Computed properties of Al5InAsSb5 (Cm)

Al5InAsSb5 was built from Ga6AsSb5 (Cm; itself made from GaSb by substitution) by replacing 16.7% of the Ga by In in an ordered pattern, then replacing Ga by Al.

How was it computed?
VASP relaxed the cell in r2SCAN, with PBE PAW potentials (Al, As, In_d, Sb), a 520 eV cutoff, Gaussian smearing of 0.1 eV. That geometry also served for the hybrid HSE06+D3(BJ) (VASP). A copy was also relaxed with PBE (VASP).

Computing times, on virtual CPUs of a shared server
Method | k-points | One run
r2SCAN (VASP) | 8×4×8 | not given
r2SCAN (GPAW) | 8×4×8 | 29 min on 8 CPUs
PBE (VASP) | 8×4×8 | not given
TPSS (VASP) | 8×4×8 | not given
HSE06+D3(BJ) (VASP) | 4×2×4 | not given
One run is the wall time to compute the 12-atom cell from scratch, at fixed geometry with those k-points, plus any analysis of its bands, orbitals and charges, which differs between methods.

Where are the atoms?
The crystal is monoclinic, Cm (No. 8), with a = 18.961 Å, b = 4.353 Å, c = 8.720 Å, β = 103.3°. Its sites are In 2a (0.0028, 0, 0.998); Al 2a (0.6710, 0, 0.352), 2a (0.3242, 0, 0.659), 2a (0.9977, 0, 0.502), 2a (0.6741, 0, 0.820), 2a (0.3311, 0, 0.169); As 2a (0.7519, 0, 0.623); Sb 2a (0.0872, 0, 0.308), 2a (0.4081, 0, 0.950), 2a (0.0907, 0, 0.780), 2a (0.7475, 0, 0.126), 2a (0.4136, 0, 0.461). In has 4 Sb at 2.79 to 2.81 Å.

What does the calculation predict?
Property | r2SCAN | HSE06+D3(BJ) | PBE
Band gap (eV) | 0.96 | 1.28 | 0.50
Formation energy (eV/atom) | −0.293 | n/a | −0.191
Volume per atom (Å³) | 29.18 | n/a | 29.96
Harmonic-mean electron mass (m_e) | 0.125 | n/a | 0.064
Harmonic-mean hole mass (m_e) | 0.19 | n/a | 0.13

In r2SCAN the gap is direct; the valence edge is mainly Sb p.

What is known of its stability?
At 0 K, the machine-learned potential PET-OMAD-S finds no imaginary vibration in a supercell of 24 atoms.